Relaxed structures: HAlO2

In HAlO2, every Al atom was replaced by Ga or In. Each began in the structure of HAlO2, and the atoms and the lattice relaxed within its symmetry.

HAlO2 (R3m), relaxed in r2SCAN (VASP):
{"group": "R3m", "cell": {"a": 2.852, "c": 13.311}, "sites": [["Al", "3a", 0, 0, 0.9998], ["H", "3a", 0, 0, 0.4893], ["O", "3a", 0, 0, 0.4114], ["O", "3a", 0, 0, 0.6007]]}

HAlO2 (R3m), relaxed in AM05 (VASP):
{"group": "R3m", "cell": {"a": 2.859, "c": 13.165}, "sites": [["Al", "3a", 0, 0, 0], ["H", "3a", 0, 0, 0.494], ["O", "3a", 0, 0, 0.4103], ["O", "3a", 0, 0, 0.5969]]}

HAlO2 (R3m), relaxed in HSE06 (VASP):
{"group": "R3m", "cell": {"a": 2.853, "c": 13.368}, "sites": [["Al", "3a", 0, 0, 0.0002], ["H", "3a", 0, 0, 0.5118], ["O", "3a", 0, 0, 0.3985], ["O", "3a", 0, 0, 0.5883]]}

HGaO2 (R3m), relaxed in r2SCAN (VASP) (doubtful: two programs disagree under PBEsol):
{"group": "R3m", "cell": {"a": 2.993, "c": 13.612}, "sites": [["Ga", "3a", 0, 0, 0.9999], ["H", "3a", 0, 0, 0.4886], ["O", "3a", 0, 0, 0.413], ["O", "3a", 0, 0, 0.5997]]}

HGaO2 (R3m), relaxed in PBEsol (Quantum ESPRESSO) (doubtful: two programs disagree under PBEsol):
{"group": "R3m", "cell": {"a": 2.993, "c": 13.383}, "sites": [["Ga", "3a", 0, 0, 0], ["H", "3a", 0, 0, 0.5057], ["O", "3a", 0, 0, 0.4048], ["O", "3a", 0, 0, 0.5883]]}

HGaO2 (R3m), relaxed in HSE06 (VASP):
{"group": "R3m", "cell": {"a": 2.993, "c": 13.68}, "sites": [["Ga", "3a", 0, 0, 0.0003], ["H", "3a", 0, 0, 0.5127], ["O", "3a", 0, 0, 0.3989], ["O", "3a", 0, 0, 0.5869]]}

HInO2 (R3m), relaxed in r2SCAN (VASP):
{"group": "R3m", "cell": {"a": 3.325, "c": 13.948}, "sites": [["H", "3a", 0, 0, 0.4891], ["In", "3a", 0, 0, 0.9999], ["O", "3a", 0, 0, 0.4151], ["O", "3a", 0, 0, 0.5971]]}

HInO2 (R3m), relaxed in AM05 (VASP):
{"group": "R3m", "cell": {"a": 3.322, "c": 13.794}, "sites": [["H", "3a", 0, 0, 0.493], ["In", "3a", 0, 0, 0], ["O", "3a", 0, 0, 0.4142], ["O", "3a", 0, 0, 0.594]]}

HGaO2 (R-3m), held on the lattice of HAlO2, relaxed in r2SCAN (VASP) (doubtful: two programs disagree under PBEsol):
{"group": "R-3m", "cell": {"a": 2.852, "c": 13.311}, "sites": [["Ga", "3a", 0, 0, 0], ["H", "3b", 0, 0, 0.5], ["O", "6c", 0, 0, 0.4108]]}

HGaO2 (R-3m), held on the lattice of HAlO2, relaxed in PBEsol (Quantum ESPRESSO) (doubtful: two programs disagree under PBEsol):
{"group": "R-3m", "cell": {"a": 2.86, "c": 13.124}, "sites": [["Ga", "3a", 0, 0, 0], ["H", "3b", 0, 0, 0.5], ["O", "6c", 0, 0, 0.4104]]}

HGaO2 (R-3m), held on the lattice of HAlO2, relaxed in HSE06 (VASP):
{"group": "R-3m", "cell": {"a": 2.853, "c": 13.353}, "sites": [["Ga", "3b", 0, 0, 0.5], ["H", "3a", 0, 0, 0], ["O", "6c", 0, 0, 0.0892]]}
